Relaxed structures: NdOCl

In NdOCl, every Nd atom was replaced by Y, Lu or Bi. Each began in the structure of NdOCl, and the atoms and the lattice relaxed within its symmetry.

YOCl (P4/nmm), relaxed in r2SCAN+rVV10 (VASP):
{"group": "P4/nmm", "origin": 2, "cell": {"a": 3.884, "c": 6.626}, "sites": [["Cl", "2c", 0.25, 0.25, 0.3717], ["O", "2a", 0.25, 0.75, 0], ["Y", "2c", 0.25, 0.25, 0.8317]]}

LuOCl (P4/nmm), relaxed in PBEsol (VASP):
{"group": "P4/nmm", "origin": 2, "cell": {"a": 3.804, "c": 6.487}, "sites": [["Cl", "2c", 0.25, 0.25, 0.3741], ["Lu", "2c", 0.25, 0.25, 0.8312], ["O", "2a", 0.25, 0.75, 0]]}

LuOCl (started in P4/nmm), relaxed in r2SCAN+rVV10 (VASP):
{"group": "Cmme", "cell": {"a": 5.386, "b": 5.388, "c": 6.567}, "sites": [["Cl", "4g", 0, 0.25, 0.3714], ["Lu", "4g", 0, 0.25, 0.8327], ["O", "4a", 0.25, 0, 0]]}

BiOCl (P4/nmm), relaxed in PBEsol (VASP):
{"group": "P4/nmm", "origin": 2, "cell": {"a": 3.88, "c": 7.352}, "sites": [["Bi", "2c", 0.25, 0.25, 0.8281], ["Cl", "2c", 0.25, 0.25, 0.3508], ["O", "2a", 0.25, 0.75, 0]]}

BiOCl (P4/nmm), relaxed in r2SCAN+rVV10 (VASP):
{"group": "P4/nmm", "origin": 2, "cell": {"a": 3.893, "c": 7.362}, "sites": [["Bi", "2c", 0.25, 0.25, 0.8291], ["Cl", "2c", 0.25, 0.25, 0.3515], ["O", "2a", 0.25, 0.75, 0]]}

YOCl (Cmme), held on the lattice of NdOCl, relaxed in PBEsol (VASP):
{"group": "Cmme", "cell": {"a": 5.576, "b": 5.605, "c": 6.756}, "sites": [["Cl", "4g", 0, 0.25, 0.3682], ["O", "4a", 0.25, 0, 0], ["Y", "4g", 0, 0.25, 0.8392]]}

YOCl (Cmme), held on the lattice of NdOCl, relaxed in r2SCAN+rVV10 (VASP):
{"group": "Cmme", "cell": {"a": 5.625, "b": 5.652, "c": 6.805}, "sites": [["Cl", "4g", 0, 0.25, 0.3666], ["O", "4a", 0.25, 0, 0], ["Y", "4g", 0, 0.25, 0.8402]]}
